La3Zn2Si (P4/mmm)

This crystal was modelled from La3Zn2Al (P4/mmm) by replacing Al by Si.

The geometry is from r2SCAN (our DFT code, 500 eV cutoff) under symmetry constraints. Values from PBEsol (our DFT code) follow a separate relaxation.

Computing times, on virtual CPUs of a shared AMD EPYC server
Method | k-points | One run
r2SCAN (our DFT code) | 10×10×3 | 40 s on 1 CPU
PBEsol (our DFT code) | 10×10×3 | 26 s on 1 CPU
SCAN (VASP) | 10×10×3 | not given
HSE06 (our DFT code) | 8×8×3 | 47 s on 4 CPUs
HSE03 (our DFT code) | 8×8×3 | 66 s on 4 CPUs
One run is the wall time to compute the 6-atom cell from scratch, at fixed geometry with those k-points, plus any analysis of its bands, orbitals and charges, which differs between methods.

A machine-learned potential finds that this structure, once disturbed, distorts and gains at least 7 meV per atom. The plasma energy is the unscreened one, from the bands' slopes on the Fermi surface, which was sampled on a fine grid of its own, and not on the k-mesh. It is not the plasmon's energy, which is shifted by transitions between bands. Among metals that have been measured, Drude fits to optical data mostly come within 10% of such values for simple and noble metals. They are up to about 40% lower for transition metals and their compounds, and lower still for strongly correlated ones. The mean over directions is a root mean square, and can be far from the value in any one direction: here the values in the basal plane and along c differ by a factor of up to 1.6. The product ρλ of resistivity and mean free path follows from the Fermi surface alone, which was sampled on a fine grid of its own, and not on the k-mesh. It assumes one mean free path λ for all electrons, and gives neither ρ nor λ by itself. The smaller it is, the less resistivity a thin film's or wire's surfaces add. As a guide to real films it is rough: among metals that have been measured, fits to resistivity against thickness match it for some, and are larger for most, at times tenfold. The mean over directions is a harmonic one, and can be far from the value in any one direction: here the values in the basal plane and along c differ by a factor of up to 2.8.

data_La3Zn2Si
_symmetry_space_group_name_H-M 'P4/mmm'
_symmetry_Int_Tables_number 123
_cell_length_a 3.718
_cell_length_b 3.718
_cell_length_c 11.394
_cell_angle_alpha 90
_cell_angle_beta 90
_cell_angle_gamma 90
loop_
_atom_site_label
_atom_site_fract_x
_atom_site_fract_y
_atom_site_fract_z
Si1 0.5 0.5 0.5
Zn1 0.5 0.5 0.158
La1 0 0 0
La2 0 0 0.3377

At 0 K, PBEsol finds no imaginary vibration at the zone centre.

Formation energy (eV/atom): r2SCAN gives −0.399, PBEsol gives −0.360
Volume per atom (Å³): r2SCAN gives 26.25, PBEsol gives 24.80
Drude plasma energy (mean over directions), in eV: r2SCAN gives 3.66, PBEsol gives 3.92
Resistivity times mean free path, ρλ (mean over directions), in 10⁻¹⁶ Ω m²: r2SCAN gives 14.0, PBEsol gives 13.5

It has no band gap in r2SCAN, and the states at the Fermi level are mainly La d. It has none in HSE06 or HSE03 either. PBEsol+D3(BJ) in the program GPAW has no result, as it didn't converge within the allowed steps.